Orthorhombic CaPd2Al from first principles

This crystal was modelled from SrPd2Al (Pmmn) by replacing Sr by Ca.

Method
r2SCAN: meta-GGA DFT (our DFT code), gave the structure
PBEsol: plane-wave DFT (our DFT code), relaxed for itself
PET-OMat-S: machine-learned potential, relaxed for itself

Computing times, on virtual CPUs of a shared Intel Xeon server
Method | k-points | One run
r2SCAN (our DFT code) | 8×5×6 | 2.1 min on 1 CPU
PBEsol (our DFT code) | 8×5×6 | 82 s on 1 CPU
r2SCAN+rVV10 (VASP) | 8×5×6 | not given
HSE06 (our DFT code) | 7×4×5 | 1.8 min on 4 CPUs
HSE12s+SOC (our DFT code) | 7×4×5 | 6.8 min on 12 CPUs
PET-OMat-S | n/a | under 1 s on 1 CPU
One run is the wall time to compute the 8-atom cell from scratch, at fixed geometry with those k-points, plus any analysis of its bands, orbitals and charges, which differs between methods.

The resistivity is only the part that phonons cause in a perfect, ordered crystal, by the Boltzmann equation with harmonic phonons and no thermal expansion. In tests, half of 74 compounds measured 1.1 to 2 times r2SCAN's value, or 1.2 to 2.1 times PBEsol's, in part from their defects. A quarter measured more, carbides often several times as much, and a few about a third less than was computed. The mean over directions is the inverse of the mean conductivity, and is near a polycrystal's value.

Structure
The crystal is orthorhombic (Pmmn). Its primitive cell in extended XYZ format, in Å:
8
Lattice="4.2459 0 0 0 6.7807 0 0 0 5.5628" pbc="T T T"
Al 2.123 0 2
Al 0 3.39 3.563
Ca 2.123 3.39 0.851
Ca 0 0 4.712
Pd 2.123 2.018 3.621
Pd 0 1.372 1.942
Pd 2.123 4.763 3.621
Pd 0 5.408 1.942

Properties
Property | Method and value
Formation energy (eV/atom) | r2SCAN gives −0.795, PBEsol gives −0.746, PET-OMat-S gives −0.761
Volume per atom (Å³) | r2SCAN gives 20.02, PBEsol gives 19.51, PET-OMat-S gives 20.50
Resistivity from phonons at 300 K (mean over directions), in μΩ cm | r2SCAN gives 10.1, PBEsol gives 9.7
Bulk modulus (GPa) | PBEsol gives 60, PET-OMat-S gives 50

It has no band gap in r2SCAN. It has none in HSE06 or HSE12s+SOC either.

Stability
At 0 K, r2SCAN finds no imaginary vibration in a supercell of 96 atoms.